Relaxed structures from a DFT study of interstitial H in HfZrO4 (Cmmm)

They can include metastable forms and reference structures, such as a clean host or a free molecule. Learned potentials proposed many of the starting structures, and made any amorphous part.

A periodic cell (HHf24O96Zr24, charge -3), relaxed in r2SCAN:
145
Lattice="-13.71 0 0 -6.855 -6.8707 9.7154 -6.855 6.8707 9.7154" pbc="T T T"
O -11.623 -0.009 0.017
Zr -3.422 0.012 1.625
Zr -10.275 0.02 1.699
O -15.79 0.001 3.239
Hf -13.685 -0.011 3.248
O -4.774 0.016 3.236
O -11.639 0.004 3.256
O -8.925 0.029 3.268
Hf -6.877 0.016 3.251
O -10.282 2.139 4.7
O -13.766 -1.361 4.838
O -6.79 -1.348 4.833
O -10.299 -2.103 4.857
O -3.432 -2.13 4.85
Zr -3.431 -0.011 4.853
O -13.713 1.292 4.877
O -6.862 1.311 4.898
O -17.126 2.107 4.863
Zr -13.76 3.41 4.886
Zr -6.783 3.428 4.864
Zr -10.268 0.125 5.011
O -12.333 3.483 6.346
O -8.182 3.561 6.347
O -15.062 -3.464 6.484
O -5.502 -3.451 6.494
Hf -17.136 -3.443 6.482
O -12.379 -3.449 6.477
O -8.189 -3.439 6.484
Hf -10.282 -3.343 6.498
O -11.714 -0.176 6.503
O -8.851 -0.244 6.505
Hf -13.73 -0.078 6.48
Hf -6.848 -0.082 6.481
O -15.816 -0.035 6.473
O -4.755 -0.037 6.474
Hf -17.099 3.424 6.499
O -15.01 3.406 6.534
O -5.504 3.421 6.513
Hf -10.243 3.147 6.556
H -9.106 2.11 7.867
Zr -10.293 0.334 8.012
O -13.721 -5.597 8.109
O -6.838 -5.582 8.099
O -17.135 -4.774 8.09
O -10.28 -4.76 8.095
Zr -13.695 -3.489 8.098
Zr -6.867 -3.471 8.108
O -17.138 -2.125 8.096
O -10.286 -2.089 8.115
O -13.772 -1.375 8.12
O -6.8 -1.361 8.14
Zr -17.141 -0.011 8.103
O -13.781 1.265 8.095
O -6.789 1.284 8.081
O -17.137 2.098 8.098
Zr -13.396 3.305 8.126
Zr -7.021 3.352 8.077
O -10.221 4.733 8.1
O -17.128 4.752 8.103
O -13.665 5.489 8.09
O -6.872 5.511 8.105
O -11.258 2.267 8.288
O -19.214 -3.469 9.717
Hf -17.136 -3.459 9.726
O -15.056 -3.467 9.712
O -12.368 -3.443 9.716
Hf -10.281 -3.39 9.668
O -8.194 -3.45 9.719
Hf -13.705 -0.05 9.72
O -18.482 0.011 9.727
O -15.805 -0.008 9.726
O -11.663 -0.011 9.747
Hf -6.866 -0.016 9.721
O -8.923 0.127 9.707
O -19.232 3.412 9.678
Hf -17.122 3.433 9.718
O -15.03 3.383 9.667
Hf -10.316 3.461 9.714
Hf -20.552 6.828 9.718
Hf -13.71 6.787 9.719
O -11.624 6.84 9.72
O -15.786 6.857 9.725
O -8.926 6.862 9.724
O -8.21 3.487 9.808
O -12.401 3.716 9.911
O -20.567 -5.567 11.332
O -13.691 -5.566 11.317
O -10.28 -4.76 11.325
O -17.13 -4.75 11.331
Zr -20.544 -3.46 11.346
Zr -13.728 -3.465 11.336
O -17.135 -2.087 11.283
O -10.26 -2.108 11.336
O -20.584 -1.335 11.332
Zr -17.137 0.026 11.335
Zr -10.293 -0.005 11.282
O -20.535 1.31 11.346
O -13.727 1.316 11.327
O -17.132 2.123 11.344
O -10.304 2.11 11.325
Zr -20.516 3.421 11.319
Zr -13.818 3.434 11.342
O -17.121 4.757 11.338
O -13.72 -1.342 11.351
O -10.282 4.766 11.367
O -20.539 5.534 11.35
O -13.802 5.557 11.389
O -21.916 -3.462 12.932
O -12.34 -3.455 12.92
O -19.228 -3.416 12.947
Hf -10.271 -3.45 12.931
O -11.623 0.005 12.948
O -21.915 3.391 12.946
Hf -10.295 3.417 12.939
O -15.033 -3.429 12.951
Hf -17.134 -3.322 12.981
O -22.647 0.004 12.951
Hf -20.572 -0.01 12.96
O -18.489 -0.014 12.956
O -15.784 0.002 12.956
Hf -13.702 0.007 12.952
O -19.222 3.424 12.978
O -15.075 3.43 13.017
O -12.377 3.397 12.953
Hf -17.15 3.456 13.011
O -23.977 -2.127 14.573
O -17.124 -2.091 14.574
O -20.6 -1.338 14.562
O -13.653 -1.322 14.551
Zr -17.135 -0.029 14.588
Zr -10.277 -0.011 14.566
O -20.565 1.294 14.587
O -13.702 1.304 14.59
O -23.996 2.098 14.583
O -17.145 2.118 14.593
Zr -20.587 3.398 14.567
Zr -13.684 3.413 14.58
Hf -20.564 -0.067 16.21
Hf -13.7 -0.053 16.199
O -22.645 -0.02 16.201
O -18.484 -0.013 16.205
O -15.777 0 16.198
O -11.621 -0.019 16.2
Zr -23.988 -0.014 17.84
Zr -17.124 -0.033 17.811

A periodic cell (HHf12O48Zr12, charge -3), relaxed in r2SCAN:
73
Lattice="6.855 -6.8707 0 -6.855 -6.8707 0 0 0 -9.7154" pbc="T T T"
O -1.355 -10.363 -9.665
Hf -0.001 -6.896 -9.699
O 2.021 -6.93 -9.653
O 4.778 -6.887 -9.696
O -2.106 -6.844 -9.669
Hf -3.428 -3.52 -9.714
O -1.331 -3.512 -9.657
O 0.033 -12.428 -8.088
Zr 0.041 -10.31 -8.094
O -3.444 -8.996 -8.129
O 3.399 -9.04 -8.093
O -0.019 -8.219 -8.078
Zr -3.488 -6.917 -8.093
Zr 3.449 -6.911 -8.135
O 0.007 -5.563 -8.065
O -3.447 -4.818 -8.086
O 3.393 -4.763 -8.089
Zr 0.046 -3.461 -8.087
O 0.037 -1.349 -8.096
Hf -3.417 -10.285 -6.478
O 1.34 -10.345 -6.457
O -1.325 -10.239 -6.506
O -2.079 -6.932 -6.479
O 2.067 -6.888 -6.485
O 4.806 -6.903 -6.516
Hf -3.43 -3.511 -6.468
O -1.341 -3.471 -6.51
Hf -0.02 -0.025 -6.466
O -4.77 -6.893 -6.447
Hf 0.026 -6.878 -6.447
O 1.349 -3.447 -6.439
O 3.494 -9.003 -4.999
O 3.63 -4.729 -4.982
O 0.03 -12.423 -4.87
O -0.09 -5.551 -4.874
O -0.006 -1.339 -4.855
Zr -0.047 -10.323 -4.848
O -3.454 -9.009 -4.821
O 0.116 -8.21 -4.811
Zr -3.365 -6.866 -4.814
Zr 3.411 -6.906 -4.782
O -3.434 -4.751 -4.818
Zr -0.062 -3.47 -4.847
O 2.084 -6.03 -3.451
O -1.384 -10.357 -3.251
O 4.854 -6.777 -3.251
Hf 3.341 -3.626 -3.263
O 1.298 -10.34 -3.22
Hf 3.347 -10.072 -3.222
Hf -6.85 -6.874 -3.233
O -4.746 -6.885 -3.224
O -2.025 -6.882 -3.24
Hf 0.241 -6.89 -3.167
O -1.393 -3.393 -3.243
O 1.288 -3.406 -3.235
H 1.76 -8 -2.607
Zr 3.223 -6.999 -1.823
O -3.421 -9.037 -1.657
O 0.012 -12.425 -1.603
Zr -0.094 -10.304 -1.615
Zr -3.359 -6.89 -1.64
O -0.039 -5.543 -1.586
O -3.44 -4.762 -1.649
O 3.447 -4.79 -1.568
Zr -0.08 -3.441 -1.615
O -0.011 -1.336 -1.613
O 3.639 -9.028 -1.461
O -0.257 -8.24 -1.538
O 1.338 -10.297 -0.034
O -4.779 -6.9 -0.022
Hf 6.797 -6.874 -0.008
Hf 3.415 -3.48 -0.032
O 1.332 -3.447 -0.026

A periodic cell (HHf24O96Zr24, charge -3), relaxed in r2SCAN:
145
Lattice="-13.71 0 0 -6.855 -6.8707 9.7154 -6.855 6.8707 9.7154" pbc="T T T"
Zr -3.42 -0.016 1.503
Zr -10.339 -0.003 1.593
O -15.808 -0.003 3.222
Hf -13.741 -0.004 3.231
O -11.656 0.007 3.244
O -8.963 0.007 3.232
Hf -6.867 0.003 3.233
O -4.799 -0.006 3.228
O -13.747 -1.316 4.847
Zr -3.454 -0.002 4.815
O -13.726 1.326 4.848
O -3.45 2.109 4.845
O -10.313 -2.113 4.88
O -3.437 -2.112 4.857
O -6.874 -1.321 4.86
Zr -10.298 0.016 4.862
O -6.872 1.328 4.861
O -10.307 2.129 4.886
O -15.083 3.417 6.442
Hf -10.354 -3.625 6.455
Hf -17.168 -3.443 6.469
O -15.083 -3.421 6.481
O -12.407 -3.37 6.461
O -8.228 -3.448 6.485
O -5.535 -3.421 6.462
O -15.809 0.003 6.463
Hf -13.731 0.002 6.47
O -11.654 0 6.477
O -8.942 -0.001 6.472
Hf -6.865 0.001 6.477
O -4.788 0.001 6.469
Hf -17.171 3.437 6.462
O -12.4 3.413 6.491
O -5.538 3.42 6.479
O -8.233 3.486 6.454
Hf -10.347 3.691 6.479
O -13.733 -5.53 8.124
O -6.812 -5.531 8.1
O -17.143 -4.752 8.087
Zr -13.731 -3.428 8.093
Zr -6.889 -3.434 8.084
O -17.155 -2.108 8.081
O -10.298 -2.132 8.054
O -13.731 -1.314 8.097
O -6.863 -1.318 8.097
Zr -17.146 0 8.096
Zr -10.293 0 8.081
O -13.745 1.324 8.092
O -6.873 1.329 8.089
O -17.145 2.108 8.08
O -10.304 2.113 8.06
Zr -6.919 3.446 8.089
Zr -13.778 3.461 8.096
O -17.132 4.746 8.087
O -6.854 5.546 8.084
O -10.271 -4.763 8.157
O -13.965 5.523 8.163
O -10.088 4.726 8.252
O -15.823 -6.827 9.75
O -19.234 -3.421 9.706
Hf -17.156 -3.417 9.714
O -15.07 -3.417 9.714
O -12.381 -3.427 9.707
Hf -10.291 -3.433 9.67
O -8.206 -3.417 9.72
Hf -20.564 0.005 9.723
O -18.492 0.006 9.706
O -15.797 0.001 9.712
Hf -13.724 0.011 9.709
O -11.637 -0.001 9.71
O -8.942 0.004 9.714
Hf -10.284 3.349 9.7
O -19.232 3.436 9.689
Hf -17.155 3.415 9.713
O -15.073 3.383 9.743
O -12.374 3.451 9.681
Hf -13.732 6.861 9.718
O -8.929 6.862 9.708
O -8.189 3.358 9.751
O -11.707 6.812 9.759
O -20.574 -5.542 11.329
O -13.734 -5.54 11.345
O -17.165 -4.771 11.285
O -10.298 -4.759 11.325
Zr -20.567 -3.428 11.326
Zr -13.71 -3.436 11.328
O -17.157 -2.123 11.324
O -10.297 -2.118 11.338
O -20.57 -1.324 11.327
O -13.693 -1.324 11.322
O -20.557 1.323 11.342
O -13.683 1.329 11.331
O -17.162 2.12 11.331
Zr -20.54 3.436 11.333
Zr -13.683 3.443 11.329
O -10.298 4.732 11.329
O -17.155 4.77 11.288
O -20.555 5.545 11.328
O -13.747 5.544 11.348
Zr -17.13 -0.004 11.387
Zr -10.298 -0.026 11.351
O -10.295 2.081 11.376
O -19.234 -3.461 12.944
O -15.058 -3.469 12.933
Hf -10.297 -3.449 12.931
O -22.632 -0.048 12.939
O -18.498 0.009 12.935
O -15.747 -0.024 12.911
O -21.92 3.456 12.929
O -15.043 3.499 12.908
Hf -10.295 3.451 12.941
Hf -17.146 -3.513 12.956
O -21.919 -3.415 12.955
O -12.375 -3.43 12.954
Hf -20.544 0.011 12.977
Hf -13.706 -0.002 12.952
O -11.61 -0.014 12.964
O -19.223 3.434 12.971
O -12.373 3.442 12.967
Hf -17.132 3.486 12.958
O -17.099 -2.113 14.407
O -16.938 2.159 14.446
O -20.652 1.338 14.542
Zr -20.568 -3.433 14.569
Zr -13.743 -3.428 14.57
O -10.29 -2.121 14.567
O -20.446 -1.315 14.603
O -13.695 -1.324 14.57
Zr -23.925 0.001 14.597
O -13.673 1.337 14.55
O -23.984 2.117 14.566
Zr -20.607 3.419 14.567
Zr -13.772 3.434 14.568
Zr -17.145 -0.027 14.664
O -18.475 0.851 15.992
O -22.598 0.004 16.184
Hf -20.336 0.007 16.248
Hf -13.701 0.019 16.188
O -11.586 0.007 16.188
O -15.704 0.14 16.182
H -18.812 -1.116 16.841
Zr -17.324 -0.111 17.609
Zr -23.929 -0.005 17.791
O -25.348 -0.013 19.4
Hf -13.754 0.007 19.41

A periodic cell (HHf12O48Zr12, charge +1), relaxed in HSE06:
73
Lattice="6.855 -6.8707 0 -6.855 -6.8707 0 0 0 -9.7154" pbc="T T T"
O -1.304 -10.276 -9.693
O 1.351 -10.326 -9.706
O 4.761 -6.899 -9.697
O -4.792 -6.841 -9.701
O -0.263 -12.367 -8.097
H -1.23 -12.236 -8.099
Zr 0.072 -10.128 -8.096
O -3.44 -8.982 -8.096
O 3.406 -8.995 -8.096
O 0.017 -8.139 -8.096
Zr -3.434 -6.879 -8.097
Zr 3.365 -6.919 -8.096
O 0.003 -5.523 -8.097
O -3.408 -4.775 -8.097
O 3.55 -4.794 -8.096
Zr 0.032 -3.439 -8.097
O 0.038 -1.321 -8.096
Hf -3.398 -10.309 -6.475
O -1.304 -10.274 -6.5
O 1.352 -10.328 -6.488
O -2.102 -6.867 -6.477
O 2.079 -6.856 -6.469
O 4.76 -6.9 -6.496
O -4.792 -6.841 -6.492
Hf -0.018 -6.82 -6.454
Hf -3.397 -3.457 -6.47
O 1.355 -3.451 -6.473
O -1.309 -3.426 -6.478
Hf -0.008 -0.107 -6.412
O -0.012 -12.428 -4.879
Zr 0.005 -10.316 -4.865
O -3.419 -8.977 -4.864
O 3.434 -8.981 -4.865
O 0.004 -8.206 -4.878
Zr -3.43 -6.872 -4.853
Zr 3.431 -6.874 -4.857
O -3.415 -4.771 -4.854
O 3.456 -4.768 -4.86
O -0.007 -5.547 -4.835
Zr 0.015 -3.467 -4.845
O -0.002 -1.344 -4.833
Hf -0.005 -13.702 -3.239
Hf -3.413 -10.308 -3.24
O -1.316 -10.312 -3.239
O 1.337 -10.317 -3.239
O -4.77 -6.867 -3.239
O -2.099 -6.888 -3.239
Hf 0.003 -6.925 -3.24
O 2.094 -6.883 -3.239
O 4.764 -6.871 -3.239
Hf -3.419 -3.428 -3.239
O -1.322 -3.441 -3.239
O 1.351 -3.444 -3.238
O -0.012 -12.428 -1.599
Zr 0.005 -10.315 -1.613
O -3.418 -8.977 -1.614
O 3.434 -8.981 -1.613
O 0.003 -8.205 -1.6
Zr -3.43 -6.872 -1.625
Zr 3.432 -6.873 -1.621
O -0.007 -5.548 -1.643
O -3.415 -4.771 -1.624
O 3.456 -4.768 -1.618
Zr 0.014 -3.468 -1.633
O -0.002 -1.344 -1.645
Hf -0.007 -0.108 -0.066
Hf -3.398 -10.309 -0.001
O -2.103 -6.867 0
O 2.08 -6.856 -0.009
Hf -0.018 -6.821 -0.023
Hf -3.397 -3.457 -0.007
O 1.355 -3.451 -0.005
O -1.309 -3.426 0

A periodic cell (HHf12O48Zr12, net moment 1 μB), relaxed in HSE06:
73
Lattice="6.855 -6.8707 0 -6.855 -6.8707 0 0 0 -9.7154" pbc="T T T"
O -4.723 -6.757 -9.714
O 0.01 -12.425 -8.109
Zr 0.002 -10.331 -8.094
O -3.437 -8.963 -8.107
O 3.434 -8.97 -8.09
O 0.007 -8.21 -8.092
Zr -3.396 -6.852 -8.093
Zr 3.454 -6.867 -8.095
O -0.011 -5.549 -8.099
O 3.442 -4.758 -8.095
O -3.403 -4.748 -8.092
Zr -0.046 -3.46 -8.074
O -0.085 -1.347 -8.019
Hf -0.001 -13.726 -6.474
Hf -3.434 -10.295 -6.481
O -1.339 -10.304 -6.479
O 1.331 -10.311 -6.477
Hf 3.419 -10.297 -6.47
O -4.756 -6.863 -6.489
O -2.086 -6.864 -6.465
Hf 0.01 -6.874 -6.474
O 2.096 -6.868 -6.488
O 4.758 -6.839 -6.46
O -1.339 -3.463 -6.455
O 1.329 -3.439 -6.491
O 0.001 -12.396 -4.857
Zr -0.009 -10.301 -4.858
O -3.438 -8.968 -4.857
O 3.426 -8.965 -4.857
O 0.007 -8.202 -4.857
Zr -3.439 -6.861 -4.858
Zr 3.415 -6.852 -4.857
O 0.027 -5.543 -4.857
O -3.448 -4.759 -4.857
O 3.407 -4.747 -4.857
Zr 0.022 -3.427 -4.857
O 0.013 -1.328 -4.858
O 4.757 -6.839 -3.255
O -1.339 -3.463 -3.259
Hf -0.002 -13.726 -3.241
Hf -3.434 -10.294 -3.234
O -1.338 -10.304 -3.236
O 1.331 -10.311 -3.238
Hf 3.419 -10.296 -3.244
O -4.756 -6.863 -3.226
O -2.087 -6.864 -3.249
Hf 0.01 -6.873 -3.24
O 2.097 -6.868 -3.227
O 1.329 -3.439 -3.223
O -0.085 -1.347 -1.695
O 0.011 -12.425 -1.606
Zr 0.002 -10.331 -1.62
O -3.438 -8.964 -1.607
O 3.433 -8.97 -1.625
O 0.008 -8.21 -1.622
Zr -3.396 -6.851 -1.621
Zr 3.454 -6.866 -1.619
O -0.011 -5.549 -1.616
O 3.442 -4.758 -1.619
O -3.403 -4.748 -1.623
Zr -0.046 -3.46 -1.64
Hf -3.404 -10.313 0.001
O -1.328 -10.304 0
O 1.337 -10.299 0.001
Hf 3.418 -10.295 0.001
O -2.072 -6.878 0
Hf 0.023 -6.901 0
O 2.11 -6.863 0.001
O 4.776 -6.884 0
O 1.335 -3.478 0.001
O -1.338 -3.424 0
H 1.213 -1.78 0
Hf 0.036 -0.078 0.001

A periodic cell (HHf12O48Zr12, charge -1), relaxed in HSE06:
73
Lattice="6.855 -6.8707 0 -6.855 -6.8707 0 0 0 -9.7154" pbc="T T T"
O -1.305 -10.289 -9.714
Hf 3.462 -3.515 -9.714
H 0.456 -2.077 -9.711
Zr 0.081 -3.334 -8.161
O 0.022 -12.409 -8.147
Zr 0.032 -10.303 -8.106
O -3.487 -9 -8.126
O 3.466 -8.988 -8.093
O 0.015 -8.17 -8.109
Zr -3.421 -6.886 -8.098
Zr 3.454 -6.887 -8.09
O -0.034 -5.51 -8.07
O -3.446 -4.781 -8.094
O 3.536 -4.789 -8.06
O -0.146 -1.286 -7.88
Hf -0.011 -13.62 -6.461
Hf -3.408 -10.308 -6.476
O -1.31 -10.262 -6.483
O 1.364 -10.29 -6.478
O -2.103 -6.896 -6.481
O 2.091 -6.872 -6.496
O -4.76 -6.846 -6.475
Hf -0.004 -6.816 -6.493
Hf -3.373 -3.445 -6.48
O -1.304 -3.444 -6.486
O 1.363 -3.416 -6.489
O 4.742 -6.813 -6.44
O -0.016 -12.31 -4.857
Zr 0.033 -10.212 -4.858
O -3.405 -8.973 -4.858
O 3.447 -8.979 -4.858
O 0.011 -8.153 -4.857
Zr -3.438 -6.877 -4.858
Zr 3.404 -6.865 -4.857
O 0.015 -5.505 -4.858
O -3.394 -4.772 -4.857
O 3.415 -4.752 -4.857
Zr 0.004 -3.366 -4.856
O 0.017 -1.266 -4.858
Hf -0.01 -13.622 -3.253
O 4.742 -6.814 -3.275
Hf -3.408 -10.307 -3.238
O -1.31 -10.261 -3.232
O 1.363 -10.289 -3.236
O -2.103 -6.896 -3.234
O 2.091 -6.872 -3.218
O -4.759 -6.847 -3.24
Hf -0.003 -6.815 -3.222
Hf -3.373 -3.445 -3.235
O -1.305 -3.444 -3.228
O 1.364 -3.417 -3.225
O -0.145 -1.286 -1.835
O 3.538 -4.789 -1.655
O 0.021 -12.408 -1.569
Zr 0.031 -10.303 -1.608
O -3.487 -9 -1.588
O 3.466 -8.988 -1.621
O 0.014 -8.169 -1.605
Zr -3.42 -6.886 -1.617
Zr 3.455 -6.887 -1.625
O -0.035 -5.51 -1.645
O -3.446 -4.781 -1.621
Zr 0.081 -3.334 -1.555
O 1.364 -10.271 0.001
O -4.768 -6.919 0.001
O -2.097 -6.863 0
O 2.121 -6.855 0
O 4.777 -6.929 0.001
Hf 0.024 -6.794 0.001
O 1.452 -3.885 0
Hf -3.396 -3.458 0
O -1.343 -3.529 0
Hf 0.012 -0.204 -0.001

A periodic cell (HHf12O48Zr12, charge -2, net moment 1 μB), relaxed in HSE06:
73
Lattice="6.855 -6.8707 0 -6.855 -6.8707 0 0 0 -9.7154" pbc="T T T"
O 1.338 -10.272 -9.714
O -4.748 -6.866 -9.711
O 2.13 -6.87 -9.714
Hf 3.423 -3.492 -9.711
Hf -3.42 -3.44 -9.713
H 0.687 -2.052 -9.697
Hf 0.038 -0.217 -9.709
Zr 0.093 -3.337 -8.221
O 0.024 -12.412 -8.136
Zr 0.01 -10.309 -8.102
O -3.452 -8.977 -8.117
O 3.443 -8.975 -8.087
O 0.008 -8.174 -8.109
Zr -3.405 -6.874 -8.099
Zr 3.471 -6.877 -8.091
O -0.045 -5.524 -8.077
O -3.447 -4.772 -8.093
O 3.547 -4.783 -8.056
O -0.203 -1.281 -7.902
Hf -0.013 -13.638 -6.464
O -1.312 -10.263 -6.474
O 1.355 -10.294 -6.482
O -4.762 -6.859 -6.485
O -2.101 -6.876 -6.469
O 2.091 -6.857 -6.502
Hf -0.002 -6.818 -6.497
Hf -3.363 -3.441 -6.478
Hf 3.424 -3.434 -6.475
O 4.738 -6.812 -6.43
O -1.33 -3.445 -6.448
O 1.385 -3.413 -6.445
O -0.015 -12.324 -4.854
Zr 0.036 -10.227 -4.857
O -3.394 -8.962 -4.856
O 3.42 -8.968 -4.856
O 0.018 -8.161 -4.863
Zr -3.449 -6.875 -4.858
Zr 3.391 -6.862 -4.855
O 0.018 -5.522 -4.856
O -3.426 -4.772 -4.856
O 3.429 -4.753 -4.853
Zr 0.004 -3.372 -4.863
O 0.017 -1.266 -4.856
O 4.741 -6.825 -3.28
O -1.327 -3.446 -3.25
Hf -0.013 -13.642 -3.245
O -1.313 -10.254 -3.239
O 1.354 -10.293 -3.233
O -4.761 -6.857 -3.231
O -2.105 -6.887 -3.243
O 2.089 -6.855 -3.212
Hf -0.005 -6.827 -3.224
Hf -3.364 -3.438 -3.234
O 1.376 -3.415 -3.248
Hf 3.424 -3.433 -3.235
O -0.167 -1.29 -1.804
O 3.568 -4.783 -1.661
O 0.023 -12.416 -1.576
Zr 0.011 -10.312 -1.612
O -3.477 -8.981 -1.588
O 3.438 -8.974 -1.628
O 0.012 -8.178 -1.606
Zr -3.411 -6.87 -1.616
Zr 3.468 -6.873 -1.621
O -0.064 -5.533 -1.65
O -3.457 -4.774 -1.623
Zr 0.084 -3.353 -1.5
O 1.498 -4.013 -0.05
O -1.315 -10.304 0
O -2.086 -6.86 -0.001
O 4.782 -6.925 0
Hf 0.041 -6.793 -0.002
O -1.404 -3.496 -0.03

A periodic cell (HHf12O48Zr12, charge -3), relaxed in HSE06:
73
Lattice="6.855 -6.8707 0 -6.855 -6.8707 0 0 0 -9.7154" pbc="T T T"
O 1.341 -3.445 -9.705
O -2.041 -6.823 -9.611
O 2.113 -6.753 -9.568
Zr 0.044 -10.164 -8.248
O 0.012 -12.401 -8.094
O -3.398 -8.999 -8.128
O 3.432 -8.995 -8.141
Zr -3.426 -6.892 -8.122
Zr 3.5 -6.889 -8.092
O 0.021 -5.515 -8.071
Zr 0.012 -3.469 -8.096
O 0.014 -1.312 -8.112
O -3.379 -4.781 -8.048
O 3.444 -4.775 -8.045
O -0.005 -8.165 -7.934
Hf 0.021 -13.71 -6.512
Hf -3.374 -10.28 -6.477
O -1.322 -10.275 -6.482
O 1.357 -10.253 -6.498
Hf 3.405 -10.275 -6.482
O -4.769 -6.885 -6.511
O -2.102 -6.863 -6.459
O 2.132 -6.883 -6.458
O 4.806 -6.875 -6.466
Hf 0.014 -6.757 -6.472
O -1.327 -3.411 -6.468
O 1.357 -3.407 -6.469
O 0.058 -12.388 -4.856
Zr 0.005 -10.263 -4.883
Zr -3.488 -6.871 -4.866
O 3.469 -4.768 -4.888
O -3.526 -4.744 -4.893
Zr 0.016 -3.375 -4.852
O 0.018 -1.297 -4.85
O -3.43 -8.977 -4.834
O 3.489 -8.983 -4.84
O 0.004 -8.169 -4.838
Zr 3.492 -6.886 -4.84
O 0.01 -5.484 -4.819
O -2.107 -6.619 -3.413
O -1.342 -10.319 -3.284
O 2.106 -6.794 -3.347
Hf 0.022 -13.682 -3.186
O 1.357 -10.172 -3.223
O -4.712 -6.91 -3.187
Hf -0.001 -6.852 -3.222
O 4.752 -6.882 -3.191
Hf -3.433 -3.503 -3.235
Hf 3.47 -3.508 -3.238
O -1.322 -3.431 -3.237
O 1.349 -3.428 -3.248
O -0.934 -8.069 -1.806
Zr -3.131 -7.006 -1.651
O 0.02 -12.375 -1.633
O -3.464 -9.045 -1.613
O 3.482 -9.036 -1.601
Zr 3.231 -6.982 -1.596
O 0.07 -5.55 -1.613
O -3.321 -4.83 -1.646
O 3.355 -4.828 -1.638
Zr 0.029 -3.461 -1.617
O 0.019 -1.325 -1.611
Zr 0.01 -9.991 -1.543
H 1.248 -8.06 -1.494
Hf 0.059 -7.17 -0.086
O -4.684 -6.882 -0.051
Hf 0.045 -13.657 -0.036
O 1.442 -10.555 -0.024
O -1.396 -10.48 -0.025
O 4.751 -6.877 -0.034
Hf -3.398 -3.561 -0.009
O -1.302 -3.463 -0.002
Hf 3.43 -3.543 -0.003

A periodic cell (HHf12O48Zr12, net moment 1 μB), relaxed in HSE06:
73
Lattice="6.855 -6.8707 0 -6.855 -6.8707 0 0 0 -9.7154" pbc="T T T"
O -1.309 -10.284 -9.697
O 1.349 -10.326 -9.703
O -4.779 -6.828 -9.698
O -0.251 -12.379 -8.099
H -1.228 -12.315 -8.098
Zr 0.06 -10.138 -8.099
O -3.441 -8.975 -8.098
O 3.413 -9.002 -8.098
O -0.013 -8.153 -8.098
Zr -3.421 -6.872 -8.1
Zr 3.37 -6.896 -8.099
O -0.025 -5.519 -8.099
O -3.397 -4.771 -8.099
O 3.52 -4.764 -8.099
Zr 0.028 -3.444 -8.099
O 0.056 -1.333 -8.099
Hf -3.403 -10.305 -6.477
O -1.308 -10.284 -6.499
O 1.348 -10.327 -6.494
O -2.107 -6.871 -6.476
O -4.777 -6.828 -6.498
Hf -0.004 -6.826 -6.462
O 1.351 -3.459 -6.475
Hf -3.4 -3.45 -6.476
O -1.311 -3.416 -6.478
O 4.825 -6.877 -6.443
O 2.025 -6.835 -6.396
Hf 0.003 -0.121 -6.407
O 0.021 -12.426 -4.875
Zr 0.007 -10.319 -4.866
O -3.426 -8.974 -4.862
O 3.435 -8.988 -4.87
O -0.018 -8.215 -4.875
Zr -3.426 -6.866 -4.853
Zr 3.44 -6.871 -4.89
O -3.411 -4.765 -4.852
O 3.459 -4.751 -4.861
Zr 0.013 -3.476 -4.851
O -0.042 -5.546 -4.832
O 0.036 -1.358 -4.823
Hf -0.021 -13.703 -3.238
Hf -3.413 -10.311 -3.238
O -1.315 -10.325 -3.241
O 1.337 -10.305 -3.24
Hf 3.435 -10.288 -3.239
O -4.761 -6.863 -3.24
O -2.102 -6.888 -3.24
Hf 0.03 -6.929 -3.238
O 2.085 -6.88 -3.242
O 4.785 -6.873 -3.242
O 1.347 -3.469 -3.241
O -1.32 -3.427 -3.24
O 0.037 -1.36 -1.658
O 0.019 -12.424 -1.605
Zr 0.006 -10.318 -1.613
O -3.427 -8.973 -1.619
O 3.436 -8.987 -1.612
O -0.02 -8.217 -1.606
Zr -3.426 -6.866 -1.626
Zr 3.441 -6.869 -1.59
O -0.04 -5.545 -1.648
O -3.411 -4.765 -1.629
O 3.458 -4.753 -1.617
Zr 0.014 -3.476 -1.629
O 2.025 -6.85 -0.086
Hf 0.004 -0.121 -0.077
Hf -3.403 -10.302 -0.004
O -2.106 -6.874 -0.005
O 4.825 -6.886 -0.035
Hf -0.005 -6.826 -0.021
O 1.351 -3.458 -0.005
Hf -3.4 -3.449 -0.006
O -1.311 -3.416 -0.003
